Relaxed structures: La8Ge5As

One point defect at a time was put into La8Ge5As: As-on-Ge antisite (site 1 of 2); La vacancy (site 2 of 2); C interstitial. The perfect cell has 28 atoms. Its lattice was held, and the atoms relaxed.

A neutral As-on-Ge antisite (site 1 of 2) in La8Ge5As (I-4), 28-atom cell, relaxed in r2SCAN:
{"group": "P-4", "cell": {"a": 9.37, "c": 9.357}, "sites": [["As", "1a", 0, 0, 0], ["As", "2g", 0, 0.5, 0.7494], ["Ge", "1d", 0.5, 0.5, 0.5], ["Ge", "4h", 0.1257, 0.7522, 0.3741], ["Ge", "4h", 0.2489, 0.3742, 0.1241], ["La", "4h", 0.0678, 0.6853, 0.0599], ["La", "4h", 0.0683, 0.8152, 0.6897], ["La", "4h", 0.1839, 0.4349, 0.4399], ["La", "4h", 0.3158, 0.4332, 0.8086]]}

A neutral As-on-Ge antisite (site 1 of 2) in La8Ge5As (I-4), 28-atom cell, relaxed in PBEsol:
{"group": "P-4", "cell": {"a": 9.207, "c": 9.185}, "sites": [["As", "1a", 0, 0, 0], ["As", "2g", 0, 0.5, 0.7502], ["Ge", "1d", 0.5, 0.5, 0.5], ["Ge", "4h", 0.1257, 0.7521, 0.3744], ["Ge", "4h", 0.249, 0.3747, 0.1245], ["La", "4h", 0.0699, 0.6828, 0.0567], ["La", "4h", 0.0704, 0.8173, 0.6937], ["La", "4h", 0.1804, 0.4324, 0.4438], ["La", "4h", 0.3181, 0.4307, 0.8057]]}

A neutral La vacancy (site 2 of 2) in La8Ge5As (I-4), 28-atom cell, relaxed in r2SCAN:
27
Lattice="0 0 -9.3569 -9.3695 0 0 0 9.3695 0" pbc="T T T"
La -8.79 2.944 -8.763
La -0.591 6.383 -8.768
Ge -2.409 3.628 -8.331
Ge -7.016 5.801 -8.225
La -5.347 2.929 -7.59
La -4.078 6.4 -7.596
As -4.923 9.326 -7.043
La -8.017 8.892 -6.431
Ge -8.077 2.477 -5.793
Ge -1.19 6.8 -5.8
La -1.764 3.705 -5.387
La -7.631 5.412 -5.261
Ge -4.647 4.701 -4.7
La -3.937 7.767 -4.25
La -5.325 1.74 -4.107
Ge -7.015 8.208 -3.556
Ge -2.374 1.171 -3.282
La -0.608 7.625 -2.861
La -8.756 1.748 -2.849
As -9.328 4.69 -2.279
La -2.927 4.068 -1.906
La -6.383 5.337 -1.813
Ge -5.908 2.388 -1.179
Ge -3.483 7.062 -1.194
La -6.296 8.782 -0.58
La -2.797 0.58 -0.16
Ge -9.22 9.323 -0.118

A neutral La vacancy (site 2 of 2) in La8Ge5As (I-4), 28-atom cell, relaxed in PBEsol:
27
Lattice="0 0 -9.1846 -9.207 0 0 0 9.207 0" pbc="T T T"
La -8.612 2.927 -8.644
La -0.596 6.23 -8.646
Ge -2.37 3.561 -8.177
Ge -6.895 5.717 -8.077
La -5.288 2.901 -7.431
La -3.989 6.262 -7.429
As -4.847 9.161 -6.892
La -7.909 8.716 -6.329
Ge -7.949 2.436 -5.692
Ge -1.182 6.682 -5.7
La -1.713 3.608 -5.258
La -7.528 5.342 -5.138
Ge -4.574 4.626 -4.627
La -3.849 7.671 -4.21
La -5.261 1.687 -4.069
Ge -6.887 8.077 -3.486
Ge -2.337 1.137 -3.197
La -8.574 1.708 -2.765
La -0.615 7.511 -2.775
As -9.166 4.609 -2.271
La -2.894 3.98 -1.902
La -6.245 5.277 -1.818
Ge -5.788 2.351 -1.161
Ge -3.414 6.938 -1.176
La -6.144 8.612 -0.546
La -2.757 0.58 -0.086
Ge -9.047 9.152 -0.112

A neutral C interstitial in La8Ge5As (I-4), 28-atom cell, relaxed in r2SCAN:
29
Lattice="0 0 -9.3569 -9.3695 0 0 0 9.3695 0" pbc="T T T"
La -0.632 6.35 -8.89
La -8.735 2.905 -8.7
Ge -2.329 3.482 -8.204
Ge -7.058 5.684 -8.158
La -5.259 2.906 -7.573
La -4.074 6.369 -7.578
As -4.602 9.346 -7.036
La -7.599 8.636 -6.715
La -1.527 0.585 -6.261
Ge -1.282 6.948 -5.937
Ge -8.164 2.189 -5.719
La -1.786 4.06 -5.24
La -7.67 5.214 -5.203
C -8.392 0.379 -4.664
Ge -4.727 4.707 -4.651
La -4.045 7.664 -4.154
La -5.421 1.728 -4.134
Ge -7.018 8.4 -3.7
Ge -2.461 1.253 -3.433
La -0.557 7.847 -3.121
La -8.86 1.795 -2.697
As -0.049 4.837 -2.401
La -3.001 4.057 -1.804
La -6.448 5.298 -1.757
Ge -3.632 7.025 -1.19
Ge -5.902 2.37 -1.148
La -6.372 8.784 -0.648
La -2.941 0.57 -0.488
Ge -9.352 9.31 -0.048

A neutral C interstitial in La8Ge5As (I-4), 28-atom cell, relaxed in PBEsol:
29
Lattice="0 0 -9.1846 -9.207 0 0 0 9.207 0" pbc="T T T"
La -0.641 6.211 -8.75
La -8.578 2.889 -8.599
Ge -2.293 3.415 -8.037
Ge -6.923 5.591 -8.03
La -5.199 2.87 -7.396
La -3.977 6.236 -7.419
As -4.52 9.178 -6.89
La -7.467 8.463 -6.618
La -1.494 0.591 -6.182
Ge -1.232 6.82 -5.827
Ge -8.024 2.154 -5.618
La -1.724 3.965 -5.102
La -7.578 5.139 -5.103
C -8.246 0.365 -4.572
Ge -4.648 4.629 -4.57
La -5.337 1.673 -4.094
La -3.945 7.558 -4.101
Ge -6.899 8.228 -3.621
Ge -2.414 1.232 -3.372
La -0.581 7.715 -3.026
La -8.685 1.757 -2.609
As -0.058 4.743 -2.35
La -2.977 3.966 -1.784
La -6.327 5.258 -1.786
Ge -3.533 6.914 -1.171
Ge -5.794 2.339 -1.131
La -6.239 8.616 -0.588
La -2.932 0.592 -0.456
Ge -9.204 9.148 -0.034
